Relaxed structures: Sc5Cu4Al

In Sc5Cu4Al, every Sc atom was replaced by Y, La or Lu. Each began in the structure of Sc5Cu4Al, and the atoms and the lattice relaxed within its symmetry.

Sc5Cu4Al (P4/mmm), relaxed in r2SCAN+SOC:
{"group": "P4/mmm", "cell": {"a": 3.241, "c": 16.619}, "sites": [["Al", "1d", 0.5, 0.5, 0.5], ["Cu", "2h", 0.5, 0.5, 0.0961], ["Cu", "2h", 0.5, 0.5, 0.2946], ["Sc", "1a", 0, 0, 0], ["Sc", "2g", 0, 0, 0.1949], ["Sc", "2g", 0, 0, 0.3889]]}

Y5Cu4Al (P4/mmm), relaxed in PBEsol:
{"group": "P4/mmm", "cell": {"a": 3.44, "c": 17.414}, "sites": [["Al", "1d", 0.5, 0.5, 0.5], ["Cu", "2h", 0.5, 0.5, 0.0969], ["Cu", "2h", 0.5, 0.5, 0.2943], ["Y", "1a", 0, 0, 0], ["Y", "2g", 0, 0, 0.1957], ["Y", "2g", 0, 0, 0.3912]]}

Y5Cu4Al (P4/mmm), relaxed in r2SCAN+SOC:
{"group": "P4/mmm", "cell": {"a": 3.479, "c": 17.617}, "sites": [["Al", "1d", 0.5, 0.5, 0.5], ["Cu", "2h", 0.5, 0.5, 0.0969], ["Cu", "2h", 0.5, 0.5, 0.2946], ["Y", "1a", 0, 0, 0], ["Y", "2g", 0, 0, 0.1958], ["Y", "2g", 0, 0, 0.3911]]}

Y5Cu4Al (P4/mmm), relaxed in HSE06:
{"group": "P4/mmm", "cell": {"a": 3.508, "c": 17.69}, "sites": [["Al", "1d", 0.5, 0.5, 0.5], ["Cu", "2h", 0.5, 0.5, 0.0968], ["Cu", "2h", 0.5, 0.5, 0.297], ["Y", "1a", 0, 0, 0], ["Y", "2g", 0, 0, 0.197], ["Y", "2g", 0, 0, 0.3936]]}

La5Cu4Al (P4/mmm), unstable to distortion according to a learned potential, relaxed in PBEsol:
{"group": "P4/mmm", "cell": {"a": 3.606, "c": 18.249}, "sites": [["Al", "1d", 0.5, 0.5, 0.5], ["Cu", "2h", 0.5, 0.5, 0.0971], ["Cu", "2h", 0.5, 0.5, 0.2928], ["La", "1a", 0, 0, 0], ["La", "2g", 0, 0, 0.1959], ["La", "2g", 0, 0, 0.391]]}

La5Cu4Al (P4/mmm), unstable to distortion according to a learned potential, relaxed in r2SCAN+SOC:
{"group": "P4/mmm", "cell": {"a": 3.663, "c": 18.574}, "sites": [["Al", "1d", 0.5, 0.5, 0.5], ["Cu", "2h", 0.5, 0.5, 0.0967], ["Cu", "2h", 0.5, 0.5, 0.292], ["La", "1a", 0, 0, 0], ["La", "2g", 0, 0, 0.1957], ["La", "2g", 0, 0, 0.3912]]}

La5Cu4Al (P4/mmm), unstable to distortion according to a learned potential, relaxed in HSE06:
{"group": "P4/mmm", "cell": {"a": 3.695, "c": 18.678}, "sites": [["Al", "1d", 0.5, 0.5, 0.5], ["Cu", "2h", 0.5, 0.5, 0.097], ["Cu", "2h", 0.5, 0.5, 0.2939], ["La", "1a", 0, 0, 0], ["La", "2g", 0, 0, 0.1968], ["La", "2g", 0, 0, 0.3944]]}

Lu5Cu4Al (P4/mmm), relaxed in PBEsol:
{"group": "P4/mmm", "cell": {"a": 3.344, "c": 17.053}, "sites": [["Al", "1d", 0.5, 0.5, 0.5], ["Cu", "2h", 0.5, 0.5, 0.0968], ["Cu", "2h", 0.5, 0.5, 0.2949], ["Lu", "1a", 0, 0, 0], ["Lu", "2g", 0, 0, 0.1951], ["Lu", "2g", 0, 0, 0.3896]]}

Lu5Cu4Al (P4/mmm), relaxed in r2SCAN+SOC:
{"group": "P4/mmm", "cell": {"a": 3.367, "c": 17.185}, "sites": [["Al", "1d", 0.5, 0.5, 0.5], ["Cu", "2h", 0.5, 0.5, 0.0965], ["Cu", "2h", 0.5, 0.5, 0.295], ["Lu", "1a", 0, 0, 0], ["Lu", "2g", 0, 0, 0.1951], ["Lu", "2g", 0, 0, 0.3893]]}

Lu5Cu4Al (P4/mmm), relaxed in HSE06:
{"group": "P4/mmm", "cell": {"a": 3.422, "c": 17.422}, "sites": [["Al", "1d", 0.5, 0.5, 0.5], ["Cu", "2h", 0.5, 0.5, 0.0966], ["Cu", "2h", 0.5, 0.5, 0.2966], ["Lu", "1a", 0, 0, 0], ["Lu", "2g", 0, 0, 0.1959], ["Lu", "2g", 0, 0, 0.3908]]}

Y5Cu4Al (P4/mmm), held on the lattice of Sc5Cu4Al, relaxed in r2SCAN:
{"group": "P4/mmm", "cell": {"a": 3.241, "c": 16.619}, "sites": [["Al", "1d", 0.5, 0.5, 0.5], ["Cu", "2h", 0.5, 0.5, 0.0968], ["Cu", "2h", 0.5, 0.5, 0.2954], ["Y", "1a", 0, 0, 0], ["Y", "2g", 0, 0, 0.1959], ["Y", "2g", 0, 0, 0.3919]]}

Y5Cu4Al (P4/mmm), held on the lattice of Sc5Cu4Al, relaxed in PBEsol:
{"group": "P4/mmm", "cell": {"a": 3.212, "c": 16.497}, "sites": [["Al", "1d", 0.5, 0.5, 0.5], ["Cu", "2h", 0.5, 0.5, 0.097], ["Cu", "2h", 0.5, 0.5, 0.2953], ["Y", "1a", 0, 0, 0], ["Y", "2g", 0, 0, 0.196], ["Y", "2g", 0, 0, 0.3919]]}

Y5Cu4Al (P4/mmm), held on the lattice of Sc5Cu4Al, relaxed in r2SCAN+SOC:
{"group": "P4/mmm", "cell": {"a": 3.241, "c": 16.622}, "sites": [["Al", "1d", 0.5, 0.5, 0.5], ["Cu", "2h", 0.5, 0.5, 0.0968], ["Cu", "2h", 0.5, 0.5, 0.2954], ["Y", "1a", 0, 0, 0], ["Y", "2g", 0, 0, 0.1959], ["Y", "2g", 0, 0, 0.3919]]}

Y5Cu4Al (P4/mmm), held on the lattice of Sc5Cu4Al, relaxed in HSE06:
{"group": "P4/mmm", "cell": {"a": 3.267, "c": 16.714}, "sites": [["Al", "1d", 0.5, 0.5, 0.5], ["Cu", "2h", 0.5, 0.5, 0.0967], ["Cu", "2h", 0.5, 0.5, 0.2969], ["Y", "1a", 0, 0, 0], ["Y", "2g", 0, 0, 0.1965], ["Y", "2g", 0, 0, 0.3934]]}
